Magnetic moments of AgNiRhF6 (P42nm)

The starting structure is that of LiNiRhF6 (P42nm), with Li replaced by Ag.

Method
VASP relaxed the atoms and the lattice in PBE+U, with PBE PAW potentials (F, Ni_pv, Rh_pv, Ag), a 520 eV cutoff, Gaussian smearing of 0.05 eV, U = 6.2 eV on Ni d and 5×5×2 k-points along the computed cell's own vectors. r2SCAN was run once at that geometry, with no U, from the same starting spins. The spins are collinear and spin–orbit coupling is left out, so no moment has an orbital part. An atom's moment is the part within a sphere round it, so the atoms' moments needn't add up to the cell's. In a test, such moments on V to Ni lay typically 0.2 to 0.4 μB from measured ordered moments. In a test, a search of spin orders like the one below ended with antiparallel spins for three in four known antiferromagnets, and with parallel ones for seven in eight ferromagnets.

Computing times, on virtual CPUs of a shared Intel Xeon server
Method | k-points | Work | Runs | Total CPU time
PBE+U (VASP) | 5×5×2 | 1 cell of 18 atoms, relaxed | 3 | 75 min
r2SCAN (VASP) | 5×5×2 | 1 cell of 18 atoms, fixed geometry | 1 | 87 min
A total includes any relaxation, mostly from another method's geometry, and further runs for band edges, spin states, other properties or references, whose cells and meshes can differ.

The PBE+U formation energy is against the pure elements, each relaxed by the same method but with no U on Ni. It includes the fitted corrections of Wang et al. (2021) that the Materials Project uses: −0.462 eV for each F and −2.541 eV for each Ni. In a test on known compounds, such values lay typically 0.05 eV per atom from measured enthalpies, and over 0.18 in one case of ten. It doesn't show whether the crystal is stable against other compounds.

Structure
The crystal is tetragonal, P42nm (No. 102), with a = 5.001 Å, c = 9.810 Å. These and the sites are of the conventional cell, and the computed one has 18 atoms.

Element | Site | Position | Spin moment in PBE+U (μB) | Spin moment in r2SCAN (μB)
F | 4c | 0.1730, 0.8270, 0.4954 | 0.02 | 0.03
F | 4c | 0.2100, 0.7900, 0.1880 | 0.01 | 0.02
F | 4c | 0.2858, 0.2858, 0.3162 | 0.02 | 0.02
Ni | 2a | 0, 0, 0.6696 | 1.85 | 1.76
Rh | 2a | 0, 0, 0.3319 | 0.02 | 0.04
Ag | 2a | 0, 0, 0.9992 | 0.01 | 0.02

Results
Property | Method and value
Net spin moment of the 18-atom cell | PBE+U gives 4.00 μB, r2SCAN gives 4.00 μB
Formation energy | PBE+U gives −1.833 eV/atom
Volume | PBE+U gives 13.63 Å³ per atom

In PBE+U the state given has parallel spins, and a gap at the computed k-points. Its spins started with sizes of 3 μB on Ni and 1 μB on Rh. The crystal was first relaxed from a start with parallel spins, and one other pattern of signs was then tried at that geometry. The first state is the one given. The other had antiparallel spins that cancel, and lay within 1 meV per atom of Ni of it, above or below. So small a difference leaves the true order open. The relaxation kept the symmetry of the atoms and their starting spins. Any distortions of under 0.02 Å were then averaged out.